Relaxed structures: NbWSe2Te2

One point defect at a time was put into NbWSe2Te2: Se vacancy; Te-on-Se antisite; Nb-on-W antisite. The perfect cell has 24 atoms. Its lattice was held, and the atoms relaxed.

NbWSe2Te2 (P-6m2), relaxed in rVV10:
{"group": "P-6m2", "cell": {"a": 3.502, "c": 13.881}, "sites": [["Nb", "1d", "1/3", "2/3", 0.5], ["Se", "2h", "1/3", "2/3", 0.1186], ["Te", "2g", 0, 0, 0.3587], ["W", "1a", 0, 0, 0]]}

A neutral Se vacancy in NbWSe2Te2 (P-6m2), 24-atom cell, relaxed in rVV10:
{"group": "P3m1", "cell": {"a": 7.004, "c": 13.881}, "sites": [["Nb", "1a", 0, 0, 0.5], ["Nb", "3d", 0.0029, 0.5015, 0.4996], ["Se", "1a", 0, 0, 0.8815], ["Se", "3d", 0.0019, 0.5009, 0.118], ["Se", "3d", 0.5029, 0.0058, 0.8825], ["Te", "1b", "1/3", "2/3", 0.3569], ["Te", "1b", "1/3", "2/3", 0.642], ["Te", "3d", 0.333, 0.1665, 0.3584], ["Te", "3d", 0.3337, 0.1668, 0.6405], ["W", "1b", "1/3", "2/3", 0.9996], ["W", "3d", 0.3238, 0.1619, 0.0004]]}

A neutral Te-on-Se antisite in NbWSe2Te2 (P-6m2), 24-atom cell, relaxed in rVV10:
{"group": "P3m1", "cell": {"a": 7.004, "c": 13.881}, "sites": [["Nb", "1a", 0, 0, 0.5011], ["Nb", "3d", 0.0102, 0.5051, 0.5022], ["Se", "1a", 0, 0, 0.8812], ["Se", "3d", 0.0014, 0.5007, 0.8776], ["Se", "3d", 0.5001, 0.0002, 0.1155], ["Te", "1a", 0, 0, 0.1304], ["Te", "1b", "1/3", "2/3", 0.3564], ["Te", "1b", "1/3", "2/3", 0.6468], ["Te", "3d", 0.3334, 0.1667, 0.6416], ["Te", "3d", 0.335, 0.1675, 0.3624], ["W", "1b", "1/3", "2/3", 0.9969], ["W", "3d", 0.3392, 0.1696, 0.9965]]}

A neutral Nb-on-W antisite in NbWSe2Te2 (P-6m2), 24-atom cell, relaxed in rVV10:
{"group": "P-6m2", "cell": {"a": 7.004, "c": 13.881}, "sites": [["Nb", "1a", 0, 0, 0], ["Nb", "1f", "2/3", "1/3", 0.5], ["Nb", "3k", 0.1666, 0.3331, 0.5], ["Se", "2i", "2/3", "1/3", 0.1173], ["Se", "6n", 0.1691, 0.3383, 0.1195], ["Te", "2g", 0, 0, 0.3583], ["Te", "6n", 0.5, 0, 0.3584], ["W", "3j", 0.0022, 0.5011, 0]]}
